Relaxed structures: YbMg2Sb2

Biaxial strain was applied to YbMg2Sb2 in the (0001) plane. Positive strain is tensile. The atoms and the rest of the lattice relaxed, so that the only stress is the imposed one.

YbMg2Sb2 (P-3m1), relaxed in PBEsol (VASP):
{"group": "P-3m1", "cell": {"a": 4.626, "c": 7.403}, "sites": [["Mg", "2d", "1/3", "2/3", 0.3676], ["Sb", "2d", "1/3", "2/3", 0.7618], ["Yb", "1a", 0, 0, 0]]}

YbMg2Sb2 (P-3m1), relaxed in r2SCAN (VASP):
{"group": "P-3m1", "cell": {"a": 4.642, "c": 7.51}, "sites": [["Mg", "2d", "1/3", "2/3", 0.3686], ["Sb", "2d", "1/3", "2/3", 0.757], ["Yb", "1a", 0, 0, 0]]}

YbMg2Sb2 (P-3m1), -1.5% biaxial strain in the (0001) plane, relaxed in PBEsol (VASP):
{"group": "P-3m1", "cell": {"a": 4.555, "c": 7.482}, "sites": [["Mg", "2d", "1/3", "2/3", 0.3705], ["Sb", "2d", "1/3", "2/3", 0.7614], ["Yb", "1a", 0, 0, 0]]}

YbMg2Sb2 (P-3m1), -0.75% biaxial strain in the (0001) plane, relaxed in PBEsol (VASP):
{"group": "P-3m1", "cell": {"a": 4.59, "c": 7.444}, "sites": [["Mg", "2d", "1/3", "2/3", 0.3691], ["Sb", "2d", "1/3", "2/3", 0.7616], ["Yb", "1a", 0, 0, 0]]}

YbMg2Sb2 (P-3m1), +0.75% biaxial strain in the (0001) plane, relaxed in PBEsol (VASP):
{"group": "P-3m1", "cell": {"a": 4.659, "c": 7.37}, "sites": [["Mg", "2d", "1/3", "2/3", 0.3665], ["Sb", "2d", "1/3", "2/3", 0.762], ["Yb", "1a", 0, 0, 0]]}

YbMg2Sb2 (P-3m1), +1.5% biaxial strain in the (0001) plane, relaxed in PBEsol (VASP):
{"group": "P-3m1", "cell": {"a": 4.694, "c": 7.332}, "sites": [["Mg", "2d", "1/3", "2/3", 0.3651], ["Sb", "2d", "1/3", "2/3", 0.7623], ["Yb", "1a", 0, 0, 0]]}

YbMg2Sb2 (P-3m1), +1.5% biaxial strain in the (0001) plane, relaxed in r2SCAN (VASP):
{"group": "P-3m1", "cell": {"a": 4.712, "c": 7.445}, "sites": [["Mg", "2d", "1/3", "2/3", 0.3664], ["Sb", "2d", "1/3", "2/3", 0.7573], ["Yb", "1a", 0, 0, 0]]}

YbMg2Sb2 (P-3m1), +1.5% biaxial strain in the (0001) plane, other dimensions held, relaxed in PBEsol (VASP):
{"group": "P-3m1", "cell": {"a": 4.694, "c": 7.407}, "sites": [["Mg", "2d", "1/3", "2/3", 0.3662], ["Sb", "2d", "1/3", "2/3", 0.7612], ["Yb", "1a", 0, 0, 0]]}
